Relaxed structures: Co4Pt5

In Co4Pt5, every Pt atom was replaced by Ni, Cu or Pd. Each began in the structure of Co4Pt5, and the atoms and the lattice relaxed within its symmetry.

Co4Ni5 (I4/mmm), spin-polarized, relaxed in PBEsol:
{"group": "I4/mmm", "cell": {"a": 7.333, "c": 3.473}, "sites": [["Co", "8h", 0.1678, 0.1678, 0.5], ["Ni", "2a", 0, 0, 0], ["Ni", "8i", 0, 0.3317, 0]]}

Co4Ni5 (I4/mmm), spin-polarized, relaxed in r2SCAN:
{"group": "I4/mmm", "cell": {"a": 7.337, "c": 3.537}, "sites": [["Co", "8h", 0.168, 0.168, 0.5], ["Ni", "2a", 0, 0, 0], ["Ni", "8i", 0, 0.3329, 0]]}

Co4Ni5 (I4/mmm), spin-polarized, relaxed in HSE06:
{"group": "I4/mmm", "cell": {"a": 7.617, "c": 3.583}, "sites": [["Co", "8h", 0.1681, 0.1681, 0.5], ["Ni", "2a", 0, 0, 0], ["Ni", "8i", 0, 0.3351, 0]]}

Co4Cu5 (I4/mmm), spin-polarized, relaxed in HSE06:
{"group": "I4/mmm", "cell": {"a": 7.684, "c": 3.737}, "sites": [["Co", "8h", 0.168, 0.168, 0.5], ["Cu", "2a", 0, 0, 0], ["Cu", "8i", 0, 0.3372, 0]]}

Co4Pd5 (I4/mmm), spin-polarized, relaxed in PBEsol (doubtful):
{"group": "I4/mmm", "cell": {"a": 8.045, "c": 3.604}, "sites": [["Co", "8h", 0.1749, 0.1749, 0.5], ["Pd", "2a", 0, 0, 0], ["Pd", "8i", 0, 0.324, 0]]}

Co4Pd5 (I4/mmm), spin-polarized, relaxed in r2SCAN:
{"group": "I4/mmm", "cell": {"a": 8.06, "c": 3.701}, "sites": [["Co", "8h", 0.1735, 0.1735, 0.5], ["Pd", "2a", 0, 0, 0], ["Pd", "8i", 0, 0.325, 0]]}

Co4Cu5 (I4/mmm), held on the lattice of Co4Pt5, spin-polarized, relaxed in PBEsol:
{"group": "I4/mmm", "cell": {"a": 8.055, "c": 3.671}, "sites": [["Co", "8h", 0.1718, 0.1718, 0.5], ["Cu", "2a", 0, 0, 0], ["Cu", "8i", 0, 0.3287, 0]]}

Co4Cu5 (I4/mmm), held on the lattice of Co4Pt5, spin-polarized, relaxed in r2SCAN:
{"group": "I4/mmm", "cell": {"a": 8.144, "c": 3.693}, "sites": [["Co", "8h", 0.1704, 0.1704, 0.5], ["Cu", "2a", 0, 0, 0], ["Cu", "8i", 0, 0.3355, 0]]}
